Crystal record: Ca3PdNi (P21/m)

The starting structure is a calculated one from the Alexandria database (agm005899103).

Method
Structure relaxed by r2SCAN in the program VASP. Relaxed separately: PBEsol (VASP) and the machine-learned potential PET-OMat-S.

Computing times, on virtual CPUs of a shared AMD EPYC server
Method | k-points | One run
r2SCAN (VASP) | 5×8×5 | 5.5 min on 16 CPUs
PBEsol (VASP) | 5×8×5 | 3.1 min on 6 CPUs
PET-OMat-S | n/a | under 1 s on 1 CPU
One run is the wall time to compute the 10-atom cell from scratch, at fixed geometry with those k-points, plus any analysis of its bands, orbitals and charges, which differs between methods.

The properties listed below are for a state with no moment on Ni. The density of states is a broadened average over interpolated bands, and can be 20% or more from the value at the Fermi level itself.

Properties
Method | Formation energy (eV/atom) | Volume per atom (Å³) | Bulk modulus (GPa) | Density of states at E_F (states/eV per atom)
r2SCAN | −0.343 | 25.03 | n/a | 0.49
PBEsol | −0.337 | 24.11 | n/a | 0.52
PET-OMat-S | −0.372 | 25.32 | 37 | n/a

It has no band gap in r2SCAN.

Stability
At 0 K, PET-OMat-S finds no imaginary vibration in a supercell of 20 atoms.

Structure
The crystal is monoclinic, P21/m (No. 11), with a = 7.940 Å, b = 4.189 Å, c = 8.190 Å, β = 113.2°. Its sites are Ca 2e (0.087, 3/4, 0.225), 2e (0.692, 1/4, 0.085), 2e (0.360, 1/4, 0.588); Ni 2e (0.036, 3/4, 0.552); Pd 2e (0.351, 1/4, 0.186).